Relaxed structures: Mg3PtPd2

Films of Mg3PtPd2 were cut with (110) or (101) faces. Each has the bulk's composition, and bare surfaces. Indices refer to the conventional cell of the ordered crystal (P4/mmm). On the tetragonal axes of the simpler crystal in which Pd and Pt aren't told apart, (110) is of the type {110} and (101) is of the type {301}. The in-plane lattice was held at the bulk's, and all atoms relaxed.

Mg3PtPd2 (P4/mmm), relaxed in r2SCAN+SOC:
{"group": "P4/mmm", "cell": {"a": 3.016, "c": 10.26}, "sites": [["Mg", "1a", 0, 0, 0], ["Mg", "2g", 0, 0, 0.3345], ["Pd", "2h", 0.5, 0.5, 0.1659], ["Pt", "1d", 0.5, 0.5, 0.5]]}

The (110) surface of Mg3PtPd2 (P4/mmm), 12.7 Å film, relaxed in r2SCAN:
36
Lattice="10.2609 0 0 0 4.2682 0 0 0 23.5689" pbc="T T F"
Mg 0 2.134 6.294
Mg 3.503 2.134 6.273
Mg 6.758 2.134 6.273
Pd 1.742 0 6.572
Pt 5.13 0 6.608
Pd 8.519 0 6.572
Pd 1.712 2.134 8.528
Pd 8.548 2.134 8.528
Mg 0 0 8.556
Mg 3.43 0 8.604
Mg 6.831 0 8.604
Pt 5.13 2.134 8.608
Pd 1.685 0 10.707
Pt 5.13 0 10.729
Pd 8.576 0 10.707
Mg 0 2.134 10.686
Mg 3.417 2.134 10.713
Mg 6.844 2.134 10.713
Pt 5.13 2.134 12.84
Mg 0 0 12.883
Mg 3.417 0 12.856
Mg 6.844 0 12.856
Pd 1.685 2.134 12.862
Pd 8.576 2.134 12.862
Pd 1.712 0 15.041
Pt 5.13 0 14.961
Pd 8.548 0 15.041
Mg 0 2.134 15.013
Mg 3.43 2.134 14.965
Mg 6.831 2.134 14.965
Pd 1.742 2.134 16.997
Pt 5.13 2.134 16.961
Pd 8.519 2.134 16.997
Mg 0 0 17.275
Mg 3.503 0 17.296
Mg 6.758 0 17.296

The (110) surface of Mg3PtPd2 (P4/mmm), 12.7 Å film, relaxed in PBEsol:
36
Lattice="10.36 0 0 0 4.2275 0 0 0 23.5689" pbc="T T F"
Mg 0 2.114 6.335
Mg 3.517 2.114 6.326
Mg 6.843 2.114 6.326
Pd 1.751 0 6.633
Pd 8.609 0 6.633
Pt 5.18 0 6.685
Mg 0 0 8.594
Mg 3.447 0 8.643
Mg 6.913 0 8.643
Pd 1.723 2.114 8.561
Pt 5.18 2.114 8.634
Pd 8.637 2.114 8.561
Pd 1.699 0 10.722
Pt 5.18 0 10.738
Pd 8.661 0 10.722
Mg 0 2.114 10.699
Mg 3.442 2.114 10.724
Mg 6.918 2.114 10.724
Mg 3.442 0 12.845
Mg 6.918 0 12.845
Pd 1.699 2.114 12.847
Pt 5.18 2.114 12.831
Pd 8.661 2.114 12.847
Mg 0 0 12.87
Pt 5.18 0 14.935
Mg 3.447 2.114 14.926
Mg 6.913 2.114 14.926
Pd 1.723 0 15.008
Pd 8.637 0 15.008
Mg 0 2.114 14.975
Pd 1.751 2.114 16.936
Pt 5.18 2.114 16.884
Pd 8.609 2.114 16.936
Mg 0 0 17.234
Mg 3.517 0 17.243
Mg 6.843 0 17.243

The (110) surface of Mg3PtPd2 (P4/mmm), 12.7 Å film, relaxed in r2SCAN+SOC:
36
Lattice="10.2597 0 0 0 4.2659 0 0 0 23.5689" pbc="T T F"
Mg 0 2.133 6.296
Mg 3.505 2.133 6.281
Mg 6.755 2.133 6.281
Pd 1.745 0 6.574
Pt 5.13 0 6.63
Pd 8.514 0 6.574
Pd 1.708 2.133 8.53
Pd 8.551 2.133 8.53
Mg 0 0 8.555
Mg 3.423 0 8.614
Mg 6.837 0 8.614
Pt 5.13 2.133 8.613
Pd 1.681 0 10.709
Pt 5.13 0 10.731
Pd 8.579 0 10.709
Mg 0 2.133 10.686
Mg 3.414 2.133 10.716
Mg 6.846 2.133 10.716
Pt 5.13 2.133 12.838
Mg 0 0 12.883
Mg 3.414 0 12.853
Mg 6.846 0 12.853
Pd 1.681 2.133 12.86
Pd 8.579 2.133 12.86
Pd 1.708 0 15.039
Pt 5.13 0 14.956
Pd 8.551 0 15.039
Mg 0 2.133 15.013
Mg 3.423 2.133 14.955
Mg 6.837 2.133 14.955
Pt 5.13 2.133 16.939
Pd 1.745 2.133 16.995
Pd 8.514 2.133 16.995
Mg 0 0 17.273
Mg 3.505 0 17.288
Mg 6.755 0 17.288

The (101) surface of Mg3PtPd2 (P4/mmm), 11.5 Å film, relaxed in r2SCAN:
24
Lattice="10.6954 0 0 0 3.0181 0 0 0 23.5365" pbc="T T F"
Mg 6.578 0 6.491
Pd 1.389 1.509 6.611
Mg 9.999 0 7.285
Pt 4.723 1.509 7.531
Mg 2.648 0 8.347
Pd 7.937 1.509 8.269
Pd 0.441 1.509 9.289
Mg 5.847 0 9.407
Mg 9.063 0 10.253
Pt 3.737 1.509 10.349
Mg 1.655 0 11.242
Pd 7.045 1.509 11.351
Pd 10.235 1.509 12.186
Mg 4.93 0 12.294
Pt 2.849 1.509 13.188
Mg 8.217 0 13.283
Mg 0.738 0 14.129
Pd 6.145 1.509 14.247
Mg 3.937 0 15.189
Pd 9.343 1.509 15.267
Pt 1.862 1.509 16.006
Mg 7.281 0 16.251
Pd 5.196 1.509 16.926
Mg 0.007 0 17.046

The (101) surface of Mg3PtPd2 (P4/mmm), 11.5 Å film, relaxed in PBEsol:
24
Lattice="10.7827 0 0 0 2.9893 0 0 0 23.5365" pbc="T T F"
Mg 6.569 0 6.522
Pd 1.291 1.495 6.653
Mg 9.987 0 7.308
Pt 4.725 1.495 7.617
Pd 7.931 1.495 8.302
Mg 2.616 0 8.357
Pd 0.395 1.495 9.297
Mg 5.892 0 9.467
Mg 9.102 0 10.252
Pt 3.753 1.495 10.368
Mg 1.653 0 11.227
Pd 7.11 1.495 11.387
Pd 10.311 1.495 12.15
Mg 4.986 0 12.31
Pt 2.886 1.495 13.169
Mg 8.319 0 13.285
Mg 0.747 0 14.069
Pd 6.244 1.495 14.239
Mg 4.023 0 15.179
Pd 9.49 1.495 15.234
Pt 1.914 1.495 15.919
Mg 7.435 0 16.228
Pd 5.348 1.495 16.883
Mg 0.07 0 17.015

The (101) surface of Mg3PtPd2 (P4/mmm), 11.5 Å film, relaxed in r2SCAN+SOC:
24
Lattice="10.6938 0 0 0 3.0164 0 0 0 23.5365" pbc="T T F"
Mg 6.556 0 6.489
Pd 1.383 1.508 6.611
Mg 9.988 0 7.277
Pt 4.713 1.508 7.552
Pd 7.926 1.508 8.263
Mg 2.639 0 8.354
Pd 0.429 1.508 9.284
Mg 5.849 0 9.419
Mg 9.053 0 10.247
Pt 3.737 1.508 10.356
Mg 1.651 0 11.237
Pd 7.048 1.508 11.361
Pd 10.23 1.508 12.176
Mg 4.933 0 12.299
Pt 2.847 1.508 13.18
Mg 8.225 0 13.289
Mg 0.735 0 14.118
Pd 6.155 1.508 14.253
Mg 3.945 0 15.183
Pd 9.352 1.508 15.274
Pt 1.871 1.508 15.985
Mg 7.29 0 16.259
Pd 5.201 1.508 16.926
Mg 0.028 0 17.047
